Relaxed structures: CsNaSb

In CsNaSb, one Sb atom in 10 was replaced by Si, As or Bi. All runs used one cell of 30 atoms, in which the atoms and the lattice relaxed.

CsNaSb (I4/mmm), relaxed in PBEsol (our DFT code):
{"group": "I4/mmm", "cell": {"a": 5.467, "c": 16.288}, "sites": [["Cs", "4e", 0, 0, 0.1823], ["Na", "4c", 0, 0.5, 0], ["Sb", "4e", 0, 0, 0.4068]]}

CsNaSb (I4/mmm), relaxed in B3LYP (our DFT code):
{"group": "I4/mmm", "cell": {"a": 5.603, "c": 16.884}, "sites": [["Cs", "4e", 0, 0, 0.1811], ["Na", "4c", 0, 0.5, 0], ["Sb", "4e", 0, 0, 0.4089]]}

CsNaSb (I4/mmm), relaxed in HSE06 (VASP):
{"group": "I4/mmm", "cell": {"a": 5.53, "c": 16.524}, "sites": [["Cs", "4e", 0, 0, 0.1818], ["Na", "4c", 0, 0.5, 0], ["Sb", "4e", 0, 0, 0.4084]]}

Si substituting for Sb in CsNaSb (I4/mmm), 1 in 10, relaxed in r2SCAN (our DFT code):
{"group": "I4", "cell": {"a": 12.339, "c": 16.496}, "sites": [["Cs", "2a", 0, 0, 0.0056], ["Cs", "2a", 0, 0, 0.3821], ["Cs", "8c", 0.099, 0.7024, 0.5189], ["Cs", "8c", 0.1003, 0.6987, 0.8824], ["Na", "4b", 0, 0.5, 0.2001], ["Na", "8c", 0.099, 0.1987, 0.1985], ["Na", "8c", 0.0994, 0.198, 0.7048], ["Sb", "2a", 0, 0, 0.6111], ["Sb", "8c", 0.0997, 0.7004, 0.2921], ["Sb", "8c", 0.102, 0.6991, 0.1086], ["Si", "2a", 0, 0, 0.7796]]}

Si substituting for Sb in CsNaSb (I4/mmm), 1 in 10, relaxed in PBEsol (our DFT code):
{"group": "I4", "cell": {"a": 12.207, "c": 16.211}, "sites": [["Cs", "2a", 0, 0, 0.0052], ["Cs", "2a", 0, 0, 0.3818], ["Cs", "8c", 0.0991, 0.7026, 0.5192], ["Cs", "8c", 0.1005, 0.698, 0.8823], ["Na", "4b", 0, 0.5, 0.2002], ["Na", "8c", 0.0988, 0.1985, 0.1981], ["Na", "8c", 0.0994, 0.198, 0.7053], ["Sb", "2a", 0, 0, 0.6094], ["Sb", "8c", 0.0996, 0.7006, 0.2936], ["Sb", "8c", 0.1024, 0.6988, 0.1071], ["Si", "2a", 0, 0, 0.7809]]}

As substituting for Sb in CsNaSb (I4/mmm), 1 in 10, relaxed in r2SCAN (our DFT code):
{"group": "I4", "cell": {"a": 12.301, "c": 16.461}, "sites": [["As", "2a", 0, 0, 0.7853], ["Cs", "2a", 0, 0, 0.0058], ["Cs", "2a", 0, 0, 0.3842], ["Cs", "8c", 0.0988, 0.7014, 0.5188], ["Cs", "8c", 0.0993, 0.7008, 0.8818], ["Na", "4b", 0, 0.5, 0.1996], ["Na", "8c", 0.098, 0.199, 0.1984], ["Na", "8c", 0.0983, 0.1949, 0.7046], ["Sb", "2a", 0, 0, 0.611], ["Sb", "8c", 0.1022, 0.6998, 0.2921], ["Sb", "8c", 0.1024, 0.6995, 0.108]]}

As substituting for Sb in CsNaSb (I4/mmm), 1 in 10, relaxed in PBEsol (our DFT code):
{"group": "I4", "cell": {"a": 12.175, "c": 16.175}, "sites": [["As", "2a", 0, 0, 0.7866], ["Cs", "2a", 0, 0, 0.0053], ["Cs", "2a", 0, 0, 0.3839], ["Cs", "8c", 0.0989, 0.7017, 0.519], ["Cs", "8c", 0.0996, 0.6999, 0.8818], ["Na", "4b", 0, 0.5, 0.1996], ["Na", "8c", 0.0978, 0.1988, 0.1981], ["Na", "8c", 0.0984, 0.1952, 0.705], ["Sb", "2a", 0, 0, 0.6093], ["Sb", "8c", 0.102, 0.7, 0.2937], ["Sb", "8c", 0.1027, 0.6993, 0.1064]]}

As substituting for Sb in CsNaSb (I4/mmm), 1 in 10, relaxed in B3LYP (our DFT code):
{"group": "I4", "cell": {"a": 12.475, "c": 16.782}, "sites": [["As", "2a", 0, 0, 0.7848], ["Cs", "2a", 0, 0, 0.0086], ["Cs", "2a", 0, 0, 0.382], ["Cs", "8c", 0.0992, 0.7021, 0.5203], ["Cs", "8c", 0.0995, 0.6994, 0.8806], ["Na", "4b", 0, 0.5, 0.1992], ["Na", "8c", 0.0979, 0.1945, 0.7049], ["Na", "8c", 0.0981, 0.1993, 0.1981], ["Sb", "2a", 0, 0, 0.6109], ["Sb", "8c", 0.1017, 0.6996, 0.1085], ["Sb", "8c", 0.1031, 0.6996, 0.2915]]}

As substituting for Sb in CsNaSb (I4/mmm), 1 in 10, relaxed in HSE06 (VASP):
{"group": "I4", "cell": {"a": 12.311, "c": 16.404}, "sites": [["As", "2a", 0, 0, 0.785], ["Cs", "2a", 0, 0, 0.0067], ["Cs", "2a", 0, 0, 0.3833], ["Cs", "8c", 0.0989, 0.7018, 0.5195], ["Cs", "8c", 0.0995, 0.6999, 0.8813], ["Na", "4b", 0, 0.5, 0.1995], ["Na", "8c", 0.098, 0.1991, 0.1982], ["Na", "8c", 0.0982, 0.1949, 0.7048], ["Sb", "2a", 0, 0, 0.6108], ["Sb", "8c", 0.1023, 0.6998, 0.2921], ["Sb", "8c", 0.1024, 0.6995, 0.108]]}

Bi substituting for Sb in CsNaSb (I4/mmm), 1 in 10, relaxed in r2SCAN (our DFT code):
{"group": "I4", "cell": {"a": 12.374, "c": 16.616}, "sites": [["Bi", "2a", 0, 0, 0.7954], ["Cs", "2a", 0, 0, 0.0205], ["Cs", "2a", 0, 0, 0.3815], ["Cs", "8c", 0.1007, 0.6973, 0.8829], ["Cs", "8c", 0.1009, 0.7003, 0.5173], ["Na", "4b", 0, 0.5, 0.1996], ["Na", "8c", 0.1001, 0.2008, 0.6988], ["Na", "8c", 0.1005, 0.2004, 0.2003], ["Sb", "2a", 0, 0, 0.6072], ["Sb", "8c", 0.0993, 0.7001, 0.1085], ["Sb", "8c", 0.0999, 0.7, 0.2913]]}

Bi substituting for Sb in CsNaSb (I4/mmm), 1 in 10, relaxed in PBEsol (our DFT code):
{"group": "I4", "cell": {"a": 12.242, "c": 16.33}, "sites": [["Bi", "2a", 0, 0, 0.7968], ["Cs", "2a", 0, 0, 0.021], ["Cs", "2a", 0, 0, 0.3815], ["Cs", "8c", 0.1007, 0.6974, 0.8827], ["Cs", "8c", 0.101, 0.7002, 0.5174], ["Na", "4b", 0, 0.5, 0.1996], ["Na", "8c", 0.1001, 0.2009, 0.6986], ["Na", "8c", 0.1006, 0.2004, 0.2004], ["Sb", "2a", 0, 0, 0.6055], ["Sb", "8c", 0.0991, 0.7002, 0.107], ["Sb", "8c", 0.0999, 0.6999, 0.2929]]}

Bi substituting for Sb in CsNaSb (I4/mmm), 1 in 10, relaxed in B3LYP (our DFT code):
{"group": "I4", "cell": {"a": 12.546, "c": 16.937}, "sites": [["Bi", "2a", 0, 0, 0.7948], ["Cs", "2a", 0, 0, 0.022], ["Cs", "2a", 0, 0, 0.3802], ["Cs", "8c", 0.1006, 0.6978, 0.8813], ["Cs", "8c", 0.1009, 0.7003, 0.5189], ["Na", "4b", 0, 0.5, 0.1996], ["Na", "8c", 0.1002, 0.201, 0.6987], ["Na", "8c", 0.1006, 0.2004, 0.2004], ["Sb", "2a", 0, 0, 0.6077], ["Sb", "8c", 0.0992, 0.7001, 0.109], ["Sb", "8c", 0.0996, 0.7, 0.2908]]}

Bi substituting for Sb in CsNaSb (I4/mmm), 1 in 10, relaxed in HSE06 (VASP):
{"group": "I4", "cell": {"a": 12.383, "c": 16.566}, "sites": [["Bi", "2a", 0, 0, 0.7953], ["Cs", "2a", 0, 0, 0.0214], ["Cs", "2a", 0, 0, 0.3809], ["Cs", "8c", 0.1007, 0.6975, 0.8822], ["Cs", "8c", 0.1009, 0.7003, 0.518], ["Na", "4b", 0, 0.5, 0.1996], ["Na", "8c", 0.1001, 0.2009, 0.6987], ["Na", "8c", 0.1005, 0.2004, 0.2003], ["Sb", "2a", 0, 0, 0.6073], ["Sb", "8c", 0.0992, 0.7002, 0.1085], ["Sb", "8c", 0.0999, 0.6999, 0.2913]]}
